Relaxed structures: MoSTe

One point defect at a time was put into MoSTe: S vacancy (site 2 of 3); S vacancy (site 3 of 3); H interstitial. The perfect cell has 27 atoms. Its lattice was held, and the atoms relaxed.

MoSTe (Cm), relaxed in rVV10:
{"group": "Cm", "cell": {"a": 13.944, "b": 3.406, "c": 10.133, "beta": 121.5}, "sites": [["Mo", "2a", 0.0027, 0, 0.0163], ["Mo", "2a", 0.1617, 0.5, 0.3297], ["Mo", "2a", 0.3255, 0, 0.6578], ["S", "2a", 0.0154, 0, 0.2652], ["S", "2a", 0.1795, 0.5, 0.5817], ["S", "2a", 0.2048, 0, 0.1926], ["Te", "2a", 0.0571, 0.5, 0.854], ["Te", "2a", 0.3249, 0, 0.9317], ["Te", "2a", 0.3924, 0.5, 0.5051]]}

A neutral S vacancy (site 2 of 3) in MoSTe (Cm), 27-atom cell, relaxed in rVV10:
26
Lattice="6.9698 -5.1095 0.1765 6.9698 5.1095 0.1765 -5.5115 0 8.5032" pbc="T T T"
Te 2.062 -1.728 0.575
Te 2.037 1.703 0.663
Te 9.031 0.024 0.751
Te 5.398 -3.406 1.41
Te 5.372 0.023 1.383
Te 5.372 3.383 1.383
Mo 0.558 -1.697 2.965
Mo 0.557 1.703 3.035
Mo 7.528 -0.006 3.141
S 2.169 0.028 3.738
S 9.139 1.703 3.838
S 9.139 -1.731 3.914
Te -1.242 -0.009 4.263
Te 5.728 -1.694 4.439
Te 5.762 1.703 4.421
Mo 1.039 -3.406 5.817
Mo 0.987 -0.008 5.845
Mo 0.987 3.415 5.845
S 2.709 -1.665 6.424
S 9.678 -0.038 6.601
S -0.333 1.703 6.942
S -0.345 -1.711 6.958
S 6.625 0.008 7.134
Mo 1.505 -1.677 8.526
Mo 1.486 1.703 8.469
Mo 8.474 -0.026 8.702

A neutral S vacancy (site 3 of 3) in MoSTe (Cm), 27-atom cell, relaxed in rVV10:
26
Lattice="6.9698 -5.1095 0.1765 6.9698 5.1095 0.1765 -5.5115 0 8.5032" pbc="T T T"
Te 2.068 -1.676 0.706
Te 2.068 1.676 0.706
Te 9.065 0 0.813
Te 5.38 -3.395 1.402
Te 5.414 0 1.4
Te 5.38 3.395 1.402
Mo 0.512 -1.668 3.002
Mo 0.512 1.668 3.002
Mo 7.547 0 3.155
S 9.12 -1.767 3.854
S 9.12 1.767 3.854
Te -1.257 0 4.245
Te 5.741 -1.706 4.406
Te 5.741 1.706 4.406
Mo 1.013 -3.373 5.811
Mo 0.976 0 5.779
Mo 1.013 3.373 5.811
S 2.683 -1.66 6.351
S 2.683 1.66 6.351
S 9.654 0 6.596
S -0.345 -1.673 6.981
S -0.345 1.673 6.981
S 6.649 0 7.145
Mo 1.537 -1.699 8.526
Mo 1.537 1.699 8.526
Mo 8.486 0 8.74

A neutral H interstitial in MoSTe (Cm), 27-atom cell, relaxed in rVV10:
28
Lattice="6.9698 -5.1095 0.1765 6.9698 5.1095 0.1765 -5.5115 0 8.5032" pbc="T T T"
Te 2.06 -1.703 0.579
Te 2.05 1.703 0.576
Te 9.03 0 0.755
Te 5.389 -3.406 1.338
Te 5.36 -0.004 1.33
Te 5.36 3.411 1.33
Mo 0.538 -1.71 2.91
Mo 0.565 1.703 2.941
Mo 7.508 0.007 3.086
S 2.188 -0.045 3.587
S 9.158 -1.658 3.764
S 9.118 1.703 3.777
Te -1.268 -0.025 4.173
Te 5.701 -1.678 4.349
Te 5.714 1.703 4.355
H 0.734 1.703 4.787
Mo 1.004 -3.406 5.746
Mo 1.021 -0.019 5.752
Mo 1.021 3.425 5.752
S 2.706 -1.709 6.338
S 2.721 1.703 6.382
S 9.675 0.006 6.514
S -0.356 -1.702 6.895
S -0.36 1.703 6.945
S 6.614 -0.001 7.072
Mo 1.503 -1.69 8.443
Mo 1.508 1.703 8.487
Mo 8.473 -0.013 8.62
